Relaxed structures: W6PCl17

One point defect at a time was put into W6PCl17: Cl vacancy (site 2 of 8); W vacancy (8-fold site); Cl interstitial. The perfect cell has 24 atoms. Its lattice was held, and the atoms relaxed.

W6PCl17 (Imm2), relaxed in r2SCAN+D3(BJ):
{"group": "Imm2", "cell": {"a": 6.764, "b": 15.804, "c": 10.113}, "sites": [["Cl", "2a", 0, 0, 0.1999], ["Cl", "2b", 0, 0.5, 0.3591], ["Cl", "2b", 0, 0.5, 0.664], ["Cl", "4c", 0.2472, 0, 0.481], ["Cl", "4d", 0, 0.177, 0.4273], ["Cl", "4d", 0, 0.2913, 0.8542], ["Cl", "8e", 0.2274, 0.3448, 0.2037], ["Cl", "8e", 0.2409, 0.1492, 0.0327], ["P", "2a", 0, 0, 0.8045], ["W", "4c", 0.2013, 0, 0.0042], ["W", "4d", 0, 0.0814, 0.604], ["W", "4d", 0, 0.1446, 0.8588]]}

W6PCl17 (Imm2), relaxed in rVV10:
{"group": "Imm2", "cell": {"a": 6.834, "b": 15.779, "c": 10.111}, "sites": [["Cl", "2a", 0, 0, 0.2037], ["Cl", "2b", 0, 0.5, 0.3584], ["Cl", "2b", 0, 0.5, 0.6692], ["Cl", "4c", 0.2488, 0.5, 0.978], ["Cl", "4d", 0, 0.1784, 0.4201], ["Cl", "4d", 0, 0.2959, 0.8555], ["Cl", "8e", 0.2263, 0.3425, 0.2024], ["Cl", "8e", 0.2427, 0.1515, 0.0363], ["P", "2a", 0, 0, 0.8041], ["W", "4c", 0.2031, 0, 0.0064], ["W", "4d", 0, 0.0827, 0.6005], ["W", "4d", 0, 0.147, 0.8605]]}

A neutral Cl vacancy (site 2 of 8) in W6PCl17 (Imm2), 24-atom cell, spin-polarized, relaxed in r2SCAN+D3(BJ):
{"group": "Imm2", "cell": {"a": 6.764, "b": 15.804, "c": 10.113}, "sites": [["Cl", "2a", 0, 0, 0.1938], ["Cl", "2b", 0, 0.5, 0.3621], ["Cl", "4c", 0.2472, 0.5, 0.98], ["Cl", "4d", 0, 0.174, 0.4197], ["Cl", "4d", 0, 0.293, 0.8711], ["Cl", "8e", 0.2355, 0.3407, 0.2007], ["Cl", "8e", 0.2498, 0.3537, 0.5361], ["P", "2a", 0, 0, 0.802], ["W", "4c", 0.1951, 0, 0.9976], ["W", "4d", 0, 0.0798, 0.5994], ["W", "4d", 0, 0.1454, 0.8613]]}

A neutral W vacancy (8-fold site) in W6PCl17 (Imm2), 24-atom cell, spin-polarized, relaxed in r2SCAN+D3(BJ):
23
Lattice="6.7641 0 0 3.382 7.9022 -5.0564 -3.382 7.9022 5.0564" pbc="T T T"
Cl 6.764 7.995 -3.433
Cl 3.382 7.985 -3.11
Cl 6.764 4.644 -1.458
Cl 3.382 4.995 -1.34
W 6.764 13.51 -1.319
Cl 6.764 11.122 -1.114
Cl 3.382 10.754 -0.773
W 1.369 15.768 0.005
W 5.395 15.768 0.005
Cl 1.661 2.343 0.146
Cl 5.103 2.343 0.146
Cl 1.769 7.939 0.118
Cl 4.995 7.939 0.118
Cl 1.608 13.472 0.493
Cl 5.156 13.472 0.493
W 3.382 9.315 0.964
Cl 1.521 10.497 1.979
Cl 5.243 10.497 1.979
Cl 1.696 5.253 2.229
Cl 5.068 5.253 2.229
P 3.382 7.832 3.026
W 3.382 10.286 3.453
Cl 0 7.782 3.575

A neutral W vacancy (8-fold site) in W6PCl17 (Imm2), 24-atom cell, spin-polarized, relaxed in rVV10:
23
Lattice="6.8337 0 0 3.4169 7.8897 -5.0557 -3.4169 7.8897 5.0557" pbc="T T T"
Cl 6.834 8 -3.401
Cl 3.417 7.954 -3.055
Cl 6.834 4.686 -1.49
W 6.834 13.459 -1.358
Cl 6.834 11.049 -1.125
Cl 3.417 4.899 -0.923
Cl 3.417 10.782 -0.843
W 1.379 15.767 0.005
W 5.454 15.767 0.005
Cl 1.778 7.91 0.068
Cl 5.055 7.91 0.068
Cl 1.665 2.387 0.172
Cl 5.169 2.387 0.172
Cl 1.635 13.426 0.495
Cl 5.199 13.426 0.495
W 3.417 9.311 0.892
Cl 1.524 10.497 1.953
Cl 5.31 10.497 1.953
Cl 1.723 5.219 2.161
Cl 5.11 5.219 2.161
P 3.417 7.831 3.009
W 3.417 10.273 3.448
Cl 0 7.778 3.551

A neutral Cl interstitial in W6PCl17 (Imm2), 24-atom cell, spin-polarized, relaxed in r2SCAN+D3(BJ):
25
Lattice="6.7641 0 0 3.382 7.9022 -5.0564 -3.382 7.9022 5.0564" pbc="T T T"
W 4.914 7.873 -4.971
W 8.836 7.959 -4.891
Cl 6.867 8.053 -3.287
Cl 3.576 8.091 -3.042
Cl 6.813 4.476 -1.6
W 6.818 2.192 -1.372
W 6.969 13.445 -0.985
Cl 3.257 5.143 -0.867
Cl 7.2 11.132 -0.714
Cl 2.061 8.354 -0.545
Cl 3.78 10.889 -0.413
Cl 4.957 7.741 -0.105
Cl 1.738 2.361 0.298
Cl 5.155 2.423 0.338
Cl 1.898 13.499 0.672
Cl 5.341 13.519 0.739
Cl 0.696 6.395 0.797
W 3.038 6.59 0.963
W 3.481 9.184 1.153
Cl 4.946 5.326 2.036
Cl 1.594 10.234 2.132
Cl -1.393 10.138 2.229
Cl 2.058 4.757 2.464
P 3.348 7.748 3.156
Cl 0.132 7.711 3.724

A neutral Cl interstitial in W6PCl17 (Imm2), 24-atom cell, spin-polarized, relaxed in rVV10:
25
Lattice="6.8337 0 0 3.4169 7.8897 -5.0557 -3.4169 7.8897 5.0557" pbc="T T T"
W 4.955 7.832 -4.961
W 8.931 7.947 -4.876
Cl 6.94 8.036 -3.242
Cl 3.625 8.047 -3.005
Cl 6.877 4.536 -1.592
W 6.889 2.227 -1.365
W 7.063 13.414 -0.966
Cl 3.289 5.094 -0.913
Cl 7.262 11.057 -0.73
Cl 2.054 8.349 -0.584
Cl 3.811 10.9 -0.488
Cl 5.015 7.729 -0.151
Cl 1.762 2.375 0.33
Cl 5.209 2.45 0.381
Cl 1.955 13.422 0.712
Cl 0.679 6.393 0.801
Cl 5.416 13.467 0.79
W 3.06 6.561 0.938
W 3.513 9.196 1.117
Cl 5.005 5.29 2.027
Cl 1.598 10.252 2.123
Cl -1.4 10.158 2.213
Cl 2.062 4.742 2.48
P 3.381 7.741 3.139
Cl 0.136 7.709 3.726
